Relaxed structures: Ga2Al4P3Sb3

One point defect at a time was put into Ga2Al4P3Sb3: Al vacancy (site 1 of 2); P-on-Al antisite (site 1 of 2); Al vacancy (site 2 of 2). The perfect cell has 24 atoms. Its lattice was held, and the atoms relaxed.

A neutral Al vacancy (site 1 of 2) in Ga2Al4P3Sb3 (P-4m2), 24-atom cell, spin-polarized, relaxed in r2SCAN (VASP):
23
Lattice="-4.1066 4.1066 0 -4.1066 -4.1066 0 4.1066 0 17.4718" pbc="T T T"
P -2.053 -2.008 0.065
P -2.053 2.008 0.065
Ga -4.107 -2.053 1.392
Ga -4.107 2.053 1.392
Sb -4.459 0 3.066
Sb 0.352 0 3.066
Al -2.053 0 4.6
P -2.053 -2.054 5.708
P -2.053 2.054 5.708
Al -4.107 -2.053 6.927
Al -4.107 2.053 6.927
Sb -4.112 0 8.661
Sb 0.005 0 8.661
Al -2.053 0 10.307
Al 2.053 0 10.317
P -2.053 -2.054 11.636
P -2.053 2.054 11.636
Al 0 -2.053 12.946
Al 0 2.053 12.946
Sb -4.092 0 14.601
Sb -0.015 0 14.601
Ga 2.053 0 16.19
Ga -2.053 0 16.255

A neutral Al vacancy (site 1 of 2) in Ga2Al4P3Sb3 (P-4m2), 24-atom cell, spin-polarized, relaxed in PBEsol (VASP):
23
Lattice="-4.0997 4.0997 0 -4.0997 -4.0997 0 4.0997 0 17.4196" pbc="T T T"
P -2.05 -2.005 0.103
P -2.05 2.005 0.103
Ga -4.1 -2.05 1.43
Ga -4.1 2.05 1.43
Sb -4.509 0 3.147
Sb 0.409 0 3.147
Al -2.05 0 4.6
P -2.05 -2.12 5.605
P -2.05 2.12 5.605
Al -4.1 -2.05 6.851
Al -4.1 2.05 6.851
Sb -4.098 0 8.593
Sb -0.002 0 8.593
Al -2.05 0 10.259
Al 2.05 0 10.255
P -2.05 -2.053 11.587
P -2.05 2.053 11.587
Al 0 -2.05 12.905
Al 0 2.05 12.905
Sb -4.081 0 14.574
Sb -0.018 0 14.574
Ga -2.05 0 16.24
Ga 2.05 0 16.164

A neutral P-on-Al antisite (site 1 of 2) in Ga2Al4P3Sb3 (P-4m2), 24-atom cell, spin-polarized, relaxed in r2SCAN (VASP):
24
Lattice="-4.1066 4.1066 0 -4.1066 -4.1066 0 4.1066 0 17.4718" pbc="T T T"
Ga -4.107 -2.053 1.283
Ga -4.107 2.053 1.283
Sb -4.116 0 2.901
Sb 0.01 0 2.901
P -6.16 0 4.552
Al -2.053 0 4.58
P -2.053 -1.959 5.837
P -2.053 1.959 5.837
Al -4.107 -2.053 7.098
Al -4.107 2.053 7.098
Sb -4.118 0 8.729
Sb 0.011 0 8.729
Al -2.053 0 10.341
Al 2.053 0 10.366
P -2.053 -2.048 11.653
P -2.053 2.048 11.653
Al 0 -2.053 12.941
Al 0 2.053 12.941
Sb -4.107 0 14.572
Sb 0 0 14.572
Ga -2.053 0 16.168
Ga 2.053 0 16.163
P 2.053 -2.045 17.467
P 2.053 2.045 17.467

A neutral P-on-Al antisite (site 1 of 2) in Ga2Al4P3Sb3 (P-4m2), 24-atom cell, spin-polarized, relaxed in PBEsol (VASP):
24
Lattice="-4.0997 4.0997 0 -4.0997 -4.0997 0 4.0997 0 17.4196" pbc="T T T"
P -2.05 -2.04 0.017
P -2.05 2.04 0.017
Ga -4.1 -2.05 1.296
Ga -4.1 2.05 1.296
Sb -4.067 0 2.915
Sb -0.032 0 2.915
P -6.15 0 4.516
Al -2.05 0 4.608
P -2.05 -2.036 5.778
P -2.05 2.036 5.778
Al -4.1 -2.05 7.047
Al -4.1 2.05 7.047
Sb -4.09 0 8.681
Sb -0.01 0 8.681
Al -2.05 0 10.322
Al 2.05 0 10.311
P -2.05 -2.053 11.612
P -2.05 2.053 11.612
Al 0 -2.05 12.903
Al 0 2.05 12.903
Sb -4.098 0 14.542
Sb -0.002 0 14.542
Ga -2.05 0 16.141
Ga 2.05 0 16.133

A neutral Al vacancy (site 2 of 2) in Ga2Al4P3Sb3 (P-4m2), 24-atom cell, relaxed in r2SCAN (VASP):
23
Lattice="-4.1066 4.1066 0 -4.1066 -4.1066 0 4.1066 0 17.4718" pbc="T T T"
P -2.052 -2.053 0.015
P -2.054 2.053 0.015
Ga -4.107 -2.053 1.324
Ga -4.107 2.053 1.336
Sb -4.107 -0.005 2.949
Sb 0 0.005 2.949
Al -6.16 0 4.709
Al -2.053 0 4.709
P -2.034 -2.053 5.894
P -2.072 2.053 5.894
Al -4.107 2.053 7.059
Sb -4.107 -0.279 8.536
Sb 0 0.279 8.536
Al -2.053 0 10.295
Al 2.053 0 10.295
P -2.033 -2.053 11.618
P -2.073 2.053 11.618
Al 0 -2.053 12.934
Al 0 2.053 12.909
Sb -4.107 -0.005 14.565
Sb 0 0.005 14.565
Ga -2.053 0 16.181
Ga 2.053 0 16.181

A neutral Al vacancy (site 2 of 2) in Ga2Al4P3Sb3 (P-4m2), 24-atom cell, relaxed in PBEsol (VASP):
23
Lattice="-4.0997 4.0997 0 -4.0997 -4.0997 0 4.0997 0 17.4196" pbc="T T T"
P -2.053 -2.05 0.028
P -2.047 2.05 0.028
Ga -4.1 -2.05 1.349
Ga -4.1 2.05 1.342
Sb -4.1 0.004 2.978
Sb 0 -0.004 2.978
Al -6.15 0 4.761
Al -2.05 0 4.761
P -2.089 -2.05 5.969
P -2.011 2.05 5.969
Al -4.1 2.05 7.068
Sb -4.1 -0.356 8.42
Sb 0 0.356 8.42
Al -2.05 0 10.199
Al 2.05 0 10.199
P -2.025 -2.05 11.537
P -2.075 2.05 11.537
Al 0 2.05 12.827
Al 0 -2.05 12.867
Sb -4.1 -0.01 14.513
Sb 0 0.01 14.513
Ga -2.05 0 16.136
Ga 2.05 0 16.136
